Relaxed structures: B6P5As

In B6P5As, one P atom in 15 (site 4 of 5) was replaced by C, Si or S. All runs used one cell of 36 atoms, in which the atoms and the lattice relaxed.

C substituting for P (site 4 of 5) in B6P5As (Cm), 1 in 15, relaxed in r2SCAN (VASP):
36
Lattice="-5.316 -4.8052 0.0045 5.316 -4.8052 -0.0045 -3.8731 0 8.2078" pbc="T T T"
B -0.014 -6.418 0.011
B -5.3 -4.805 0.012
B -0.014 -3.192 0.011
P -0.516 -8.035 1.027
P -0.429 -4.805 1.028
P -0.516 -1.575 1.027
B -2.37 -4.805 1.378
B 2.855 -6.219 1.477
B 2.855 -3.392 1.477
P -2.89 -6.444 2.377
C 2.42 -4.805 2.366
P -2.89 -3.167 2.377
B 0.76 -4.805 2.612
B -4.799 -6.401 2.66
B -4.799 -3.209 2.66
As 0.031 -6.378 3.733
As -5.371 -4.805 3.745
As 0.031 -3.232 3.733
B 3.192 -4.805 3.9
B -1.999 -6.396 4.109
B -1.999 -3.214 4.109
P -2.438 -8.024 5.107
P -2.447 -4.805 5.143
P -2.438 -1.586 5.107
B -4.331 -8.004 5.539
B -4.357 -4.805 5.534
B -4.331 -1.607 5.539
P -4.842 -6.408 6.527
P 0.479 -4.805 6.523
P -4.842 -3.202 6.527
B -6.769 -6.408 6.848
B -1.469 -4.805 6.849
B -6.769 -3.203 6.848
P -1.946 -6.394 7.9
P -7.236 -4.805 7.875
P -1.946 -3.216 7.9

C substituting for P (site 4 of 5) in B6P5As (Cm), 1 in 15, relaxed in PBEsol (VASP):
36
Lattice="-5.3031 -4.793 0.0048 5.3031 -4.793 -0.0048 -3.8641 0 8.1869" pbc="T T T"
B -0.014 -6.403 0.013
B -5.286 -4.793 0.013
B -0.014 -3.183 0.013
P -0.519 -8.015 1.023
P -0.426 -4.793 1.027
P -0.519 -1.571 1.023
B -2.362 -4.793 1.375
B 2.846 -6.196 1.476
B 2.846 -3.39 1.476
P -2.881 -6.429 2.368
C 2.417 -4.793 2.358
P -2.881 -3.156 2.368
B 0.767 -4.793 2.602
B -4.787 -6.385 2.651
B -4.787 -3.201 2.651
As 0.031 -6.359 3.722
As -5.361 -4.793 3.738
As 0.031 -3.227 3.722
B 3.178 -4.793 3.882
B -1.995 -6.38 4.098
B -1.995 -3.206 4.098
P -2.43 -8.007 5.093
P -2.443 -4.793 5.131
P -2.43 -1.579 5.093
B -4.32 -7.983 5.527
B -4.348 -4.793 5.521
B -4.32 -1.603 5.527
P -4.831 -6.392 6.511
P 0.476 -4.793 6.507
P -4.831 -3.194 6.511
B -6.754 -6.392 6.831
B -1.467 -4.793 6.832
B -6.754 -3.194 6.831
P -1.941 -6.379 7.883
P -7.218 -4.793 7.856
P -1.941 -3.207 7.883

Si substituting for P (site 4 of 5) in B6P5As (Cm), 1 in 15, relaxed in r2SCAN (VASP):
36
Lattice="-5.3694 -4.8559 0.0036 5.3694 -4.8559 -0.0036 -3.9106 0 8.2939" pbc="T T T"
B -5.368 -4.856 0.003
P -0.484 -8.084 1.008
P -0.492 -4.856 1.017
P -0.484 -1.628 1.008
B -2.409 -8.058 1.353
B -2.437 -4.856 1.375
B -2.409 -1.654 1.353
P -2.923 -6.477 2.392
Si 2.447 -4.856 2.395
P -2.923 -3.234 2.392
B 0.515 -8.091 2.68
B 0.469 -4.856 2.689
B 0.515 -1.621 2.68
As -0.015 -6.473 3.795
As -5.377 -4.856 3.803
As -0.015 -3.239 3.795
B -2.042 -6.484 4.163
B 3.353 -4.856 4.199
B -2.042 -3.228 4.163
P -2.461 -8.101 5.21
P -2.457 -4.856 5.205
P -2.461 -1.611 5.21
B -4.377 -8.096 5.6
B -4.367 -4.856 5.603
B -4.377 -1.616 5.6
P -4.882 -6.475 6.595
P 0.487 -4.856 6.59
P -4.882 -3.237 6.595
B -6.835 -6.479 6.92
B -1.455 -4.856 6.919
B -6.835 -3.233 6.92
P -7.33 -4.856 7.949
P -1.941 -6.476 7.95
P -1.941 -3.236 7.95
B -3.889 -6.471 8.292
B -3.889 -3.241 8.292

Si substituting for P (site 4 of 5) in B6P5As (Cm), 1 in 15, relaxed in PBEsol (VASP):
36
Lattice="-5.357 -4.8446 0.0037 5.357 -4.8446 -0.0037 -3.9018 0 8.2747" pbc="T T T"
B -5.354 -4.845 0.003
P -0.483 -8.065 1.003
P -0.492 -4.845 1.012
P -0.483 -1.624 1.003
B -2.402 -8.036 1.347
B -2.402 -1.653 1.347
B -2.432 -4.845 1.371
P -2.915 -6.462 2.386
Si 2.443 -4.845 2.388
P -2.915 -3.227 2.386
B 0.515 -8.072 2.671
B 0.466 -4.845 2.68
B 0.515 -1.617 2.671
As -0.016 -6.458 3.787
As -5.365 -4.845 3.795
As -0.016 -3.231 3.787
B -2.04 -6.468 4.154
B 3.345 -4.845 4.193
B -2.04 -3.221 4.154
P -2.456 -8.081 5.199
P -2.451 -4.845 5.194
P -2.456 -1.608 5.199
B -4.368 -8.077 5.59
B -4.358 -4.845 5.593
B -4.368 -1.612 5.59
P -4.872 -6.46 6.581
P 0.485 -4.845 6.576
P -4.872 -3.23 6.581
B -6.82 -6.464 6.905
B -1.452 -4.845 6.903
B -6.82 -3.225 6.905
P -1.937 -6.46 7.932
P -7.313 -4.845 7.93
P -1.937 -3.229 7.932
B -3.879 -6.455 8.272
B -3.879 -3.234 8.272

S substituting for P (site 4 of 5) in B6P5As (Cm), 1 in 15, relaxed in r2SCAN (VASP):
36
Lattice="-5.3515 -4.8615 -0.0001 5.3515 -4.8615 0.0001 -3.8919 0 8.2671" pbc="T T T"
P -0.473 -8.108 1.009
P -0.472 -4.861 1.001
P -0.473 -1.615 1.009
B -2.412 -8.069 1.353
B -2.409 -4.861 1.371
B -2.412 -1.654 1.353
P -2.917 -6.476 2.398
S 2.437 -4.861 2.391
P -2.917 -3.247 2.398
B 0.513 -8.102 2.674
B 0.502 -4.861 2.681
B 0.513 -1.621 2.674
As 0.005 -6.489 3.788
As -5.348 -4.861 3.778
As 0.005 -3.234 3.788
B -2.025 -6.477 4.146
B -2.025 -3.246 4.146
B 3.337 -4.861 4.172
P -2.455 -8.093 5.188
P -2.452 -4.861 5.188
P -2.455 -1.629 5.188
B -4.36 -8.102 5.588
B -4.363 -4.861 5.587
B -4.36 -1.621 5.588
P -4.862 -6.482 6.571
P 0.491 -4.861 6.572
P -4.862 -3.241 6.571
B -6.8 -6.477 6.897
B -1.454 -4.861 6.895
B -6.8 -3.246 6.897
P -1.949 -6.48 7.914
P -7.29 -4.861 7.922
P -1.949 -3.243 7.914
B -3.892 -6.484 8.266
B -9.237 -4.861 8.265
B -3.892 -3.239 8.266

S substituting for P (site 4 of 5) in B6P5As (Cm), 1 in 15, relaxed in PBEsol (VASP):
36
Lattice="-5.3376 -4.8497 -0.0001 5.3376 -4.8497 0.0001 -3.8817 0 8.2451" pbc="T T T"
B -0.001 -6.469 0
B -0.001 -3.231 0
P -0.472 -8.09 1.005
P -0.469 -4.85 0.997
P -0.472 -1.61 1.005
B -2.408 -8.06 1.355
B -2.401 -4.85 1.367
B -2.408 -1.64 1.355
P -2.907 -6.461 2.391
S 2.432 -4.85 2.382
P -2.907 -3.238 2.391
B 0.513 -8.083 2.665
B 0.512 -4.85 2.669
B 0.513 -1.616 2.665
As 0.006 -6.472 3.778
As -5.335 -4.85 3.769
As 0.006 -3.227 3.778
B -2.021 -6.46 4.135
B -2.021 -3.239 4.135
B 3.321 -4.85 4.152
P -2.449 -8.073 5.174
P -2.446 -4.85 5.175
P -2.449 -1.626 5.174
B -4.349 -8.082 5.576
B -4.353 -4.85 5.574
B -4.349 -1.617 5.576
P -4.85 -6.467 6.554
P 0.489 -4.85 6.556
P -4.85 -3.233 6.554
B -6.783 -6.462 6.879
B -1.452 -4.85 6.877
B -6.783 -3.238 6.879
P -1.946 -6.463 7.893
P -7.27 -4.85 7.901
P -1.946 -3.236 7.893
B -9.211 -4.85 8.243
